Ge4S6SeTe (R3m)

Ge4S6SeTe was derived from Sn4S6SeTe (R3m; itself made from SnS2 by substitution) by replacing Sn by Ge.

Our DFT code relaxed the cell in r2SCAN, with our DFT code's soft PAW datasets, plane waves to 500 eV, Gaussian smearing of 0.1 eV. That geometry also served for rev-vdW-DF2 (VASP). A copy was also relaxed with PBEsol (our DFT code) and the machine-learned potential PET-OMat-S.

Computing times, on virtual CPUs of a shared AMD EPYC server
Method | k-points | One run
r2SCAN (our DFT code) | 5×5×5 | 64 s on 1 CPU
r2SCAN (VASP) | 5×5×5 | not given
PBEsol (our DFT code) | 5×5×5 | 32 s on 1 CPU
rev-vdW-DF2 (VASP) | 5×5×5 | not given
LAK (VASP) | 5×5×5 | not given
TM (VASP) | 5×5×5 | not given
HSE06 (VASP) | 3×3×3 | not given
PET-OMat-S | n/a | under 1 s on 1 CPU
One run is the wall time to compute the 12-atom cell from scratch, at fixed geometry with those k-points, plus any analysis of its bands, orbitals and charges, which differs between methods.

The formation energy's elemental references include the S8 molecule. The density of states is a broadened average over interpolated bands, and can be 20% or more from the value at the Fermi level itself.

Property | r2SCAN | PBEsol | PET-OMat-S | rev-vdW-DF2
Formation energy (eV/atom) | −0.168 | −0.191 | −0.124 | n/a
Volume per atom (Å³) | 21.28 | 20.51 | 21.62 | n/a
Bulk modulus (GPa) | n/a | n/a | 47 | n/a
Density of states within 0.4 eV of E_F (states/eV per atom) | 0.24 | 0.30 | n/a | 0.31
Highest phonon at Γ (cm⁻¹) | n/a | 319 | 317 | n/a

It has no band gap in r2SCAN, and the states at the Fermi level are mainly S p and Te p.

At 0 K, PBEsol finds no imaginary vibration at the zone centre.

Trigonal, R3m (No. 160, hexagonal axes), with a = 7.237 Å, c = 16.888 Å
S 9b (0.0218, 0.5109, 0.1258), 9b (0.3125, 0.1562, 0.2882)
Se 3a (0, 0, 0.1181)
Ge 9b (0.1637, 0.3275, 0.2078), 3a (0, 0, 0.3743)
Te 3a (0, 0, 0.6422)